Relaxed structures: Na2BiInSe4

The amount of Pb in Na2BiInSe4 was varied, by putting it in place of one Na atom (site 2 of 2) in cells of 48, 32 and 16 atoms. In each cell the atoms and the lattice relaxed.

Na2BiInSe4 (P2/m), relaxed in r2SCAN+rVV10:
{"group": "P2/m", "cell": {"a": 7.082, "b": 4.077, "c": 7.34, "beta": 108.66}, "sites": [["Bi", "1f", 0, 0.5, 0.5], ["In", "1g", 0.5, 0, 0.5], ["Na", "1a", 0, 0, 0], ["Na", "1e", 0.5, 0.5, 0], ["Se", "2m", 0.2596, 0, 0.7371], ["Se", "2n", 0.2709, 0.5, 0.2723]]}

Na2BiInSe4 (P2/m), relaxed in HSE06:
{"group": "P2/m", "cell": {"a": 7.107, "b": 4.092, "c": 7.43, "beta": 108.52}, "sites": [["Bi", "1f", 0, 0.5, 0.5], ["In", "1g", 0.5, 0, 0.5], ["Na", "1a", 0, 0, 0], ["Na", "1e", 0.5, 0.5, 0], ["Se", "2m", 0.258, 0, 0.7319], ["Se", "2n", 0.2725, 0.5, 0.2771]]}

Pb substituting for Na (site 2 of 2) in Na2BiInSe4 (P2/m), 8.33% Pb, relaxed in r2SCAN:
{"group": "P-1", "cell": {"a": 10.901, "b": 11.075, "c": 11.833, "alpha": 76.86, "beta": 74.91, "gamma": 65.34}, "sites": [["Bi", "1c", 0, 0.5, 0], ["Bi", "1f", 0.5, 0, 0.5], ["Bi", "2i", 0.1689, 0.668, 0.1645], ["Bi", "2i", 0.3363, 0.8349, 0.3324], ["In", "2i", 0.0834, 0.0807, 0.5836], ["In", "2i", 0.2511, 0.2491, 0.7526], ["In", "2i", 0.4167, 0.417, 0.9171], ["Na", "1d", 0.5, 0, 0], ["Na", "2i", 0.0836, 0.0833, 0.083], ["Na", "2i", 0.1678, 0.6682, 0.668], ["Na", "2i", 0.2522, 0.2488, 0.2486], ["Na", "2i", 0.3327, 0.833, 0.8332], ["Na", "2i", 0.4198, 0.4162, 0.4163], ["Pb", "1g", 0, 0.5, 0.5], ["Se", "2i", 0.0106, 0.4893, 0.7533], ["Se", "2i", 0.0789, 0.0739, 0.3484], ["Se", "2i", 0.0887, 0.0934, 0.8168], ["Se", "2i", 0.1588, 0.6795, 0.4154], ["Se", "2i", 0.1754, 0.6551, 0.9209], ["Se", "2i", 0.2454, 0.2406, 0.513], ["Se", "2i", 0.2549, 0.2599, 0.9872], ["Se", "2i", 0.3235, 0.8464, 0.5802], ["Se", "2i", 0.3423, 0.8212, 0.0858], ["Se", "2i", 0.4111, 0.4071, 0.6816], ["Se", "2i", 0.4221, 0.4262, 0.1523], ["Se", "2i", 0.4894, 0.0119, 0.7472]]}

Pb substituting for Na (site 2 of 2) in Na2BiInSe4 (P2/m), 8.33% Pb, relaxed in PBEsol:
{"group": "P-1", "cell": {"a": 10.816, "b": 11.013, "c": 11.765, "alpha": 77.13, "beta": 74.87, "gamma": 65.38}, "sites": [["Bi", "1c", 0, 0.5, 0], ["Bi", "1f", 0.5, 0, 0.5], ["Bi", "2i", 0.1684, 0.6672, 0.1655], ["Bi", "2i", 0.3361, 0.8347, 0.3323], ["In", "2i", 0.0834, 0.0811, 0.5834], ["In", "2i", 0.2509, 0.2495, 0.752], ["In", "2i", 0.4167, 0.417, 0.917], ["Na", "1d", 0.5, 0, 0], ["Na", "2i", 0.0836, 0.0832, 0.0828], ["Na", "2i", 0.1676, 0.6684, 0.6683], ["Na", "2i", 0.2521, 0.2488, 0.2487], ["Na", "2i", 0.3324, 0.8331, 0.8334], ["Na", "2i", 0.4197, 0.416, 0.4164], ["Pb", "1g", 0, 0.5, 0.5], ["Se", "2i", 0.0106, 0.4893, 0.7528], ["Se", "2i", 0.079, 0.0737, 0.3485], ["Se", "2i", 0.0888, 0.0939, 0.8163], ["Se", "2i", 0.1586, 0.6791, 0.4158], ["Se", "2i", 0.1756, 0.6547, 0.9212], ["Se", "2i", 0.2453, 0.241, 0.5135], ["Se", "2i", 0.2549, 0.26, 0.9864], ["Se", "2i", 0.3231, 0.8469, 0.5803], ["Se", "2i", 0.3425, 0.8208, 0.0861], ["Se", "2i", 0.4107, 0.4074, 0.682], ["Se", "2i", 0.4225, 0.4259, 0.152], ["Se", "2i", 0.489, 0.0123, 0.7469]]}

Pb substituting for Na (site 2 of 2) in Na2BiInSe4 (P2/m), 8.33% Pb, relaxed in r2SCAN+rVV10:
{"group": "P-1", "cell": {"a": 10.843, "b": 11.005, "c": 11.762, "alpha": 76.71, "beta": 74.89, "gamma": 65.29}, "sites": [["Bi", "1c", 0, 0.5, 0], ["Bi", "1f", 0.5, 0, 0.5], ["Bi", "2i", 0.1688, 0.668, 0.1646], ["Bi", "2i", 0.3363, 0.8354, 0.3321], ["In", "2i", 0.0833, 0.0804, 0.5838], ["In", "2i", 0.251, 0.2488, 0.7525], ["In", "2i", 0.4166, 0.4168, 0.917], ["Na", "1d", 0.5, 0, 0], ["Na", "2i", 0.0836, 0.0833, 0.083], ["Na", "2i", 0.1678, 0.6681, 0.6681], ["Na", "2i", 0.2521, 0.2491, 0.2485], ["Na", "2i", 0.3326, 0.8329, 0.8331], ["Na", "2i", 0.4198, 0.4163, 0.4163], ["Pb", "1g", 0, 0.5, 0.5], ["Se", "2i", 0.0102, 0.4904, 0.7528], ["Se", "2i", 0.0788, 0.0754, 0.3471], ["Se", "2i", 0.0888, 0.0923, 0.8181], ["Se", "2i", 0.1598, 0.6787, 0.416], ["Se", "2i", 0.1754, 0.656, 0.9199], ["Se", "2i", 0.2458, 0.2412, 0.5126], ["Se", "2i", 0.2552, 0.2587, 0.9877], ["Se", "2i", 0.324, 0.8451, 0.581], ["Se", "2i", 0.3423, 0.8223, 0.0848], ["Se", "2i", 0.4106, 0.408, 0.6811], ["Se", "2i", 0.4225, 0.4251, 0.1529], ["Se", "2i", 0.4896, 0.0103, 0.7482]]}

Pb substituting for Na (site 2 of 2) in Na2BiInSe4 (P2/m), 8.33% Pb, relaxed in HSE06:
{"group": "P-1", "cell": {"a": 10.893, "b": 11.081, "c": 11.828, "alpha": 77.14, "beta": 75.02, "gamma": 65.26}, "sites": [["Bi", "1c", 0, 0.5, 0], ["Bi", "1f", 0.5, 0, 0.5], ["Bi", "2i", 0.1696, 0.6675, 0.1645], ["Bi", "2i", 0.3358, 0.8352, 0.3328], ["In", "2i", 0.0822, 0.0808, 0.584], ["In", "2i", 0.2505, 0.2501, 0.7519], ["In", "2i", 0.4166, 0.4171, 0.9168], ["Na", "1d", 0.5, 0, 0], ["Na", "2i", 0.0834, 0.0833, 0.0831], ["Na", "2i", 0.1677, 0.6686, 0.6681], ["Na", "2i", 0.2527, 0.2486, 0.2476], ["Na", "2i", 0.3323, 0.8337, 0.8335], ["Na", "2i", 0.4206, 0.4164, 0.416], ["Pb", "1g", 0, 0.5, 0.5], ["Se", "2i", 0.0094, 0.4894, 0.7538], ["Se", "2i", 0.0801, 0.0731, 0.349], ["Se", "2i", 0.0884, 0.0959, 0.8155], ["Se", "2i", 0.1586, 0.6803, 0.415], ["Se", "2i", 0.1755, 0.654, 0.9225], ["Se", "2i", 0.247, 0.2411, 0.5143], ["Se", "2i", 0.2548, 0.2611, 0.984], ["Se", "2i", 0.323, 0.8486, 0.5795], ["Se", "2i", 0.3419, 0.8199, 0.0874], ["Se", "2i", 0.4108, 0.4063, 0.6835], ["Se", "2i", 0.4224, 0.427, 0.1504], ["Se", "2i", 0.4897, 0.0142, 0.7459]]}

Pb substituting for Na (site 2 of 2) in Na2BiInSe4 (P2/m), 12.5% Pb, relaxed in r2SCAN:
{"group": "C2/m", "cell": {"a": 14.378, "b": 16.442, "c": 8.524, "beta": 124.4}, "sites": [["Bi", "2c", 0, 0, 0.5], ["Bi", "2d", 0, 0.5, 0.5], ["Bi", "4h", 0, 0.2465, 0.5], ["In", "8j", 0.249, 0.1262, 0.4968], ["Na", "2a", 0, 0, 0], ["Na", "4g", 0, 0.2485, 0], ["Na", "8j", 0.2483, 0.1259, 0.0012], ["Pb", "2b", 0, 0.5, 0], ["Se", "4i", 0.2471, 0, 0.7288], ["Se", "4i", 0.2476, 0.5, 0.7234], ["Se", "8j", 0.0078, 0.3738, 0.2632], ["Se", "8j", 0.0096, 0.1244, 0.2646], ["Se", "8j", 0.2474, 0.2493, 0.726]]}

Pb substituting for Na (site 2 of 2) in Na2BiInSe4 (P2/m), 12.5% Pb, relaxed in PBEsol:
{"group": "C2/m", "cell": {"a": 14.262, "b": 16.311, "c": 8.486, "beta": 124.3}, "sites": [["Bi", "2c", 0, 0, 0.5], ["Bi", "2d", 0, 0.5, 0.5], ["Bi", "4h", 0, 0.247, 0.5], ["In", "8j", 0.2494, 0.1261, 0.4979], ["Na", "2a", 0, 0, 0], ["Na", "4g", 0, 0.2484, 0], ["Na", "8j", 0.2482, 0.1258, 0.0008], ["Pb", "2b", 0, 0.5, 0], ["Se", "4i", 0.2476, 0, 0.7293], ["Se", "4i", 0.2477, 0.5, 0.7225], ["Se", "8j", 0.0076, 0.374, 0.2626], ["Se", "8j", 0.01, 0.1244, 0.2653], ["Se", "8j", 0.2474, 0.2494, 0.7256]]}

Pb substituting for Na (site 2 of 2) in Na2BiInSe4 (P2/m), 12.5% Pb, relaxed in r2SCAN+rVV10:
{"group": "C2/m", "cell": {"a": 14.301, "b": 16.355, "c": 8.464, "beta": 124.47}, "sites": [["Bi", "2c", 0, 0, 0.5], ["Bi", "2d", 0, 0.5, 0.5], ["Bi", "4h", 0, 0.2464, 0.5], ["In", "8j", 0.2488, 0.1262, 0.4965], ["Na", "2a", 0, 0, 0], ["Na", "4g", 0, 0.2485, 0], ["Na", "8j", 0.2484, 0.1258, 0.0012], ["Pb", "2b", 0, 0.5, 0], ["Se", "4i", 0.2474, 0, 0.73], ["Se", "4i", 0.2482, 0.5, 0.7255], ["Se", "8j", 0.0072, 0.3734, 0.2619], ["Se", "8j", 0.0089, 0.1242, 0.2622], ["Se", "8j", 0.2481, 0.2491, 0.728]]}

Pb substituting for Na (site 2 of 2) in Na2BiInSe4 (P2/m), 25% Pb, relaxed in r2SCAN:
16
Lattice="0 -8.2888 0 7.2218 4.1444 -0.0023 -2.3976 -4.1444 7.0378" pbc="T T T"
Na 0 -4.144 0
Na 3.611 -2.072 -0.001
Na 0 0 0
Pb 3.611 2.072 -0.001
Se 1.256 -6.217 1.897
Se 4.774 -4.131 1.85
Se 1.287 -2.072 1.937
Se 4.774 -0.013 1.85
Bi -1.199 -6.217 3.519
In 2.412 -4.144 3.518
Bi -1.199 -2.072 3.519
In 2.412 0 3.518
Se 3.537 -6.217 5.099
Se 3.569 -2.072 5.138
Se 0.05 -8.276 5.185
Se 0.05 -4.158 5.185

Pb substituting for Na (site 2 of 2) in Na2BiInSe4 (P2/m), 25% Pb, relaxed in PBEsol:
16
Lattice="0 -8.2175 0 7.162 4.1088 0.0016 -2.374 -4.1088 7.002" pbc="T T T"
Na 0 -4.109 0
Na 3.581 -2.054 0.001
Na 0 0 0
Pb 3.581 2.054 0.001
Se 4.734 -4.098 1.84
Se 4.734 -0.011 1.84
Se 1.25 -6.163 1.89
Se 1.283 -2.054 1.93
Bi -1.187 -6.163 3.501
In 2.394 -4.109 3.502
Bi -1.187 -2.054 3.501
In 2.394 0 3.502
Se 3.505 -6.163 5.074
Se 3.538 -2.054 5.114
Se 0.054 -8.207 5.163
Se 0.054 -4.119 5.163

Pb substituting for Na (site 2 of 2) in Na2BiInSe4 (P2/m), 25% Pb, relaxed in r2SCAN+rVV10:
16
Lattice="0 -8.2423 0 7.1848 4.1212 0.0009 -2.3823 -4.1212 6.9887" pbc="T T T"
Na 0 -4.121 0
Na 3.592 -2.061 0
Na 0 0 0
Pb 3.592 2.061 0
Se 4.753 -4.105 1.828
Se 4.753 -0.016 1.828
Se 1.247 -6.182 1.878
Se 1.282 -2.061 1.91
Bi -1.191 -6.182 3.494
In 2.401 -4.121 3.495
Bi -1.191 -2.061 3.494
In 2.401 0 3.495
Se 3.521 -6.182 5.079
Se 3.555 -2.061 5.112
Se 0.049 -8.226 5.162
Se 0.049 -4.137 5.162

Pb substituting for Na (site 2 of 2) in Na2BiInSe4 (P2/m), 25% Pb, relaxed in HSE06:
16
Lattice="0 -8.3025 0 7.2029 4.1512 -0.0162 -2.4049 -4.1512 7.0356" pbc="T T T"
Na 0 -4.151 0
Na 3.601 -2.076 -0.008
Na 0 0 0
Pb 3.601 2.076 -0.008
Se 1.252 -6.227 1.903
Se 4.754 -4.141 1.858
Se 1.28 -2.076 1.948
Se 4.754 -0.01 1.858
Bi -1.202 -6.227 3.518
In 2.399 -4.151 3.51
Bi -1.202 -2.076 3.518
In 2.399 0 3.51
Se 3.518 -6.227 5.071
Se 3.546 -2.076 5.117
Se 0.044 -8.292 5.161
Se 0.044 -4.161 5.161
